Relaxed structures: CdSb

Biaxial strain was applied to CdSb in the (001) plane. Positive strain is tensile. The atoms and the rest of the lattice relaxed, so that the only stress is the imposed one.

CdSb (Pbca), +0.5% biaxial strain in the (001) plane, relaxed in PBE:
{"group": "Pbca", "cell": {"a": 6.634, "b": 8.456, "c": 8.686}, "sites": [["Cd", "8c", 0.047, 0.6223, 0.8672], ["Sb", "8c", 0.1381, 0.0736, 0.1037]]}

CdSb (Pbca), +1% biaxial strain in the (001) plane, relaxed in PBE:
{"group": "Pbca", "cell": {"a": 6.667, "b": 8.498, "c": 8.65}, "sites": [["Cd", "8c", 0.0468, 0.6233, 0.8679], ["Sb", "8c", 0.1378, 0.0734, 0.104]]}

CdSb (Pbca), +1.5% biaxial strain in the (001) plane, relaxed in PBE:
{"group": "Pbca", "cell": {"a": 6.7, "b": 8.541, "c": 8.614}, "sites": [["Cd", "8c", 0.0468, 0.6244, 0.8686], ["Sb", "8c", 0.1373, 0.0732, 0.1044]]}

CdSb (Pbca), +1.5% biaxial strain in the (001) plane, other dimensions held, relaxed in PBE:
{"group": "Pbca", "cell": {"a": 6.7, "b": 8.541, "c": 8.722}, "sites": [["Cd", "8c", 0.0464, 0.6226, 0.8679], ["Sb", "8c", 0.137, 0.0733, 0.1036]]}
